Relaxed structures: ScAlN2

One point defect at a time was put into ScAlN2: N vacancy (next to 2 Al and 3 Sc); Al vacancy; Sc vacancy. The perfect cell has 48 atoms. Its lattice was held, and the atoms relaxed.

A neutral N vacancy (next to 2 Al and 3 Sc) in ScAlN2 (P-6m2), 48-atom cell, spin-polarized, relaxed in LDA (Quantum ESPRESSO):
{"group": "R32", "cell": {"a": 12.088, "c": 12.891}, "sites": [["Al", "3a", 0, 0, 0], ["Al", "6c", 0, 0, 0.3204], ["Al", "9d", 0, 0.5014, 0], ["Al", "18f", 0.0023, 0.5014, 0.3334], ["N", "6c", 0, 0, 0.1655], ["N", "9d", 0, 0.3348, 0], ["N", "9d", 0, 0.8329, 0], ["N", "9e", 0, 0.4994, 0.5], ["N", "18f", 0.0015, 0.8338, 0.3318], ["N", "18f", 0.0066, 0.5048, 0.1685], ["Sc", "9e", 0, 0.3319, 0.5], ["Sc", "9e", 0, 0.8454, 0.5], ["Sc", "18f", 0.0018, 0.8312, 0.1651]]}

A neutral Al vacancy in ScAlN2 (P-6m2), 48-atom cell, relaxed in LDA (Quantum ESPRESSO):
{"group": "R32", "cell": {"a": 12.088, "c": 12.891}, "sites": [["Al", "6c", 0, 0, 0.1661], ["Al", "9e", 0, 0.5034, 0.5], ["Al", "18f", 0.0066, 0.5055, 0.8423], ["N", "3a", 0, 0, 0], ["N", "6c", 0, 0, 0.3172], ["N", "9d", 0, 0.4991, 0], ["N", "9e", 0, 0.3285, 0.5], ["N", "9e", 0, 0.7987, 0.5], ["N", "18f", 0.0001, 0.5002, 0.3447], ["N", "18f", 0.0028, 0.837, 0.1666], ["Sc", "9d", 0, 0.3311, 0], ["Sc", "9d", 0, 0.8325, 0], ["Sc", "18f", 0.0025, 0.8381, 0.6577]]}

A neutral Sc vacancy in ScAlN2 (P-6m2), 48-atom cell, spin-polarized, relaxed in LDA (Quantum ESPRESSO):
{"group": "R32", "cell": {"a": 12.088, "c": 12.891}, "sites": [["Al", "9d", 0, 0.1685, 0], ["Al", "9d", 0, 0.6642, 0], ["Al", "18f", 0.0018, 0.1588, 0.6463], ["N", "3a", 0, 0, 0], ["N", "6c", 0, 0, 0.3291], ["N", "9d", 0, 0.499, 0], ["N", "9e", 0, 0.1703, 0.5], ["N", "9e", 0, 0.6645, 0.5], ["N", "18f", 0.0004, 0.1661, 0.8498], ["N", "18f", 0.0105, 0.5087, 0.3331], ["Sc", "6c", 0, 0, 0.1657], ["Sc", "9e", 0, 0.4974, 0.5], ["Sc", "18f", 0.0033, 0.502, 0.8341]]}
